Relaxed structures: KGdTe2

One point defect at a time was put into KGdTe2: K vacancy; Gd vacancy; H interstitial. The perfect cell has 28 atoms. Its lattice was held, and the atoms relaxed.

A neutral K vacancy in KGdTe2 (R-3m), 28-atom cell, spin-polarized, relaxed in PBEsol:
{"group": "R-3", "cell": {"a": 11.805, "c": 24.27}, "sites": [["Gd", "3b", 0, 0, 0.5], ["Gd", "18f", 0.0457, 0.2375, 0.1669], ["K", "18f", 0.0536, 0.2464, 0.6668], ["Te", "6c", 0, 0, 0.2383], ["Te", "18f", 0.0457, 0.2347, 0.9027], ["Te", "18f", 0.0486, 0.2378, 0.4294]]}

A neutral Gd vacancy in KGdTe2 (R-3m), 28-atom cell, spin-polarized, relaxed in PBEsol:
{"group": "R-3", "cell": {"a": 11.805, "c": 24.27}, "sites": [["Gd", "18f", 0.0492, 0.2393, 0.1666], ["K", "3a", 0, 0, 0], ["K", "18f", 0.0472, 0.2352, 0.6643], ["Te", "6c", 0, 0, 0.2376], ["Te", "18f", 0.0479, 0.2421, 0.4321], ["Te", "18f", 0.0499, 0.2391, 0.9043]]}

A neutral H interstitial in KGdTe2 (R-3m), 28-atom cell, spin-polarized, relaxed in PBEsol:
29
Lattice="-2.2309 6.4402 -8.0899 4.4619 5.1521 8.0899 6.6928 -1.288 -8.0899" pbc="T T T"
Te 4.466 5.168 -10.459
K 2.289 6.452 -8.172
K 4.464 2.59 -8.107
K 6.68 6.472 -8.114
H 7.355 0.9 -6.145
Te 4.447 0.013 -5.79
Te 2.212 3.907 -5.793
Te 6.686 3.906 -5.787
Te 0.112 7.688 -5.803
Te 8.918 7.746 -5.785
Te 4.434 7.766 -5.784
Gd 2.236 1.321 -4.083
Gd 6.681 1.319 -4.075
Gd 4.449 5.186 -4.076
Gd 8.909 5.17 -4.071
Gd 6.691 9.038 -4.078
Gd -0.014 5.122 -4.026
Gd 2.26 9.085 -4.019
Te 4.446 2.615 -2.364
Te 8.914 2.602 -2.353
Te 2.212 6.476 -2.362
Te 6.682 6.468 -2.361
Te -0.003 2.567 -2.338
Te 4.484 10.352 -2.341
K 2.218 3.904 -0.026
K 6.677 3.895 -0.032
K 11.141 3.877 -0.016
K 4.455 7.753 -0.029
Te 4.456 5.183 2.306
